Relaxed structures: Hf4AlC2Sb

In Hf4AlC2Sb, one Sb atom in 4 was replaced by As, Sn or Bi. All runs used one cell of 32 atoms, in which the atoms and the lattice relaxed.

Hf4AlC2Sb (P-6m2), relaxed in PBEsol (VASP):
{"group": "P-6m2", "cell": {"a": 3.297, "c": 14.066}, "sites": [["Al", "1a", 0, 0, 0], ["C", "2i", "2/3", "1/3", 0.2509], ["Hf", "2g", 0, 0, 0.3375], ["Hf", "2h", "1/3", "2/3", 0.1637], ["Sb", "1d", "1/3", "2/3", 0.5]]}

As substituting for Sb in Hf4AlC2Sb (P-6m2), 1 in 4, relaxed in r2SCAN (VASP):
{"group": "P-6m2", "cell": {"a": 6.653, "c": 13.932}, "sites": [["Al", "1c", "1/3", "2/3", 0], ["Al", "3j", 0.3383, 0.1692, 0], ["As", "1b", 0, 0, 0.5], ["C", "2i", "2/3", "1/3", 0.256], ["C", "6n", 0.1664, 0.3328, 0.2537], ["Hf", "2g", 0, 0, 0.1645], ["Hf", "2h", "1/3", "2/3", 0.3391], ["Hf", "6n", 0.3281, 0.164, 0.3416], ["Hf", "6n", 0.5007, 0.0014, 0.1658], ["Sb", "3k", 0.0011, 0.5005, 0.5]]}

As substituting for Sb in Hf4AlC2Sb (P-6m2), 1 in 4, relaxed in PBEsol (VASP):
{"group": "P-6m2", "cell": {"a": 6.592, "c": 13.936}, "sites": [["Al", "1c", "1/3", "2/3", 0], ["Al", "3j", 0.3366, 0.1683, 0], ["As", "1b", 0, 0, 0.5], ["C", "2i", "2/3", "1/3", 0.2551], ["C", "6n", 0.1664, 0.3328, 0.253], ["Hf", "2g", 0, 0, 0.1646], ["Hf", "2h", "1/3", "2/3", 0.3389], ["Hf", "6n", 0.3285, 0.1642, 0.3414], ["Hf", "6n", 0.5007, 0.0014, 0.1657], ["Sb", "3k", 0.0011, 0.5006, 0.5]]}

Sn substituting for Sb in Hf4AlC2Sb (P-6m2), 1 in 4, relaxed in r2SCAN (VASP):
{"group": "P-6m2", "cell": {"a": 6.626, "c": 14.178}, "sites": [["Al", "1c", "1/3", "2/3", 0], ["Al", "3j", 0.3302, 0.1651, 0], ["C", "2i", "2/3", "1/3", 0.2498], ["C", "6n", 0.1669, 0.3339, 0.2502], ["Hf", "2g", 0, 0, 0.1629], ["Hf", "2h", "1/3", "2/3", 0.3359], ["Hf", "6n", 0, 0.5, 0.1625], ["Hf", "6n", 0.3334, 0.1667, 0.3358], ["Sb", "3k", 0.5003, 0.0006, 0.5], ["Sn", "1b", 0, 0, 0.5]]}

Sn substituting for Sb in Hf4AlC2Sb (P-6m2), 1 in 4, relaxed in PBEsol (VASP):
{"group": "P-6m2", "cell": {"a": 6.572, "c": 14.163}, "sites": [["Al", "1c", "1/3", "2/3", 0], ["Al", "3j", 0.3312, 0.1656, 0], ["C", "2i", "2/3", "1/3", 0.2495], ["C", "6n", 0.1669, 0.3338, 0.2498], ["Hf", "2g", 0, 0, 0.1629], ["Hf", "2h", "1/3", "2/3", 0.336], ["Hf", "6n", 0, 0.5, 0.1627], ["Hf", "6n", 0.3334, 0.1667, 0.3359], ["Sb", "3k", 0.5004, 0.0007, 0.5], ["Sn", "1b", 0, 0, 0.5]]}

Bi substituting for Sb in Hf4AlC2Sb (P-6m2), 1 in 4, relaxed in r2SCAN (VASP):
{"group": "P-6m2", "cell": {"a": 6.659, "c": 14.123}, "sites": [["Al", "1c", "1/3", "2/3", 0], ["Al", "3j", 0.3311, 0.1656, 0], ["Bi", "1b", 0, 0, 0.5], ["C", "2i", "2/3", "1/3", 0.2499], ["C", "6n", 0.1669, 0.3337, 0.2508], ["Hf", "2g", 0, 0, 0.1635], ["Hf", "2h", "1/3", "2/3", 0.3369], ["Hf", "6n", 0.0007, 0.5003, 0.1628], ["Hf", "6n", 0.3356, 0.1678, 0.3356], ["Sb", "3k", 0.5005, 0.001, 0.5]]}

Bi substituting for Sb in Hf4AlC2Sb (P-6m2), 1 in 4, relaxed in PBEsol (VASP):
{"group": "P-6m2", "cell": {"a": 6.603, "c": 14.11}, "sites": [["Al", "1c", "1/3", "2/3", 0], ["Al", "3j", 0.3313, 0.1656, 0], ["Bi", "1b", 0, 0, 0.5], ["C", "2i", "2/3", "1/3", 0.2494], ["C", "6n", 0.1669, 0.3338, 0.2503], ["Hf", "2g", 0, 0, 0.1636], ["Hf", "2h", "1/3", "2/3", 0.3369], ["Hf", "6n", 0.0006, 0.5003, 0.1629], ["Hf", "6n", 0.3356, 0.1678, 0.3356], ["Sb", "3k", 0.5005, 0.0011, 0.5]]}
